Mg4HfSnO8 (P2/m)

Mg4HfSnO8 was derived from Cd4HfSnO8 (P2/m; itself made from Cd2SnO4 by substitution) by replacing Cd by Mg.

We optimised the atoms and lattice with plane-wave PBE in VASP, keeping the symmetry. For comparison we relaxed it with the machine-learned potential SevenNet-l3i5.

Computing times, on virtual CPUs of a shared server
Method | k-points | One run
PBE (VASP) | 6×10×3 | 2.1 min on 4 CPUs
SevenNet-l3i5 | n/a | 1.5 s on 1 CPU
One run is the wall time to compute the 14-atom cell from scratch, at fixed geometry with those k-points, plus any analysis of its bands, orbitals and charges, which differs between methods.

data_Mg4HfSnO8
_symmetry_space_group_name_H-M 'P2/m'
_symmetry_Int_Tables_number 10
_cell_length_a 5.198
_cell_length_b 3.11
_cell_length_c 9.973
_cell_angle_alpha 90
_cell_angle_beta 90.48
_cell_angle_gamma 90
loop_
_atom_site_label
_atom_site_fract_x
_atom_site_fract_y
_atom_site_fract_z
O1 0.2257 0 0.1747
O2 0.2753 0 0.6743
O3 0.2924 0.5 0.4113
O4 0.7925 0.5 0.0899
Mg1 0.017 0.5 0.7129
Mg2 0.4836 0.5 0.2112
Sn1 0 0 0
Hf1 0.5 0 0.5

Hf has 6 O at 2.09 to 2.10 Å; Mg has 6 O at 2.02 to 2.30 Å; Sn has 6 O at 2.09 to 2.10 Å.

Property | Method and value
Band gap (eV) | PBE gives 3.35
Formation energy (eV/atom) | PBE gives −2.631, SevenNet-l3i5 gives −2.606
Volume per atom (Å³) | PBE gives 11.52, SevenNet-l3i5 gives 11.56
Bulk modulus (GPa) | SevenNet-l3i5 gives 131
Harmonic-mean electron mass (m_e) | PBE gives 0.397
Harmonic-mean hole mass (m_e) | PBE gives 2.11

In PBE the gap is direct; the valence edge is mainly O p; the conduction edge is mainly O s and Sn s.

At 0 K, SevenNet-l3i5 finds no imaginary vibration in a supercell of 56 atoms.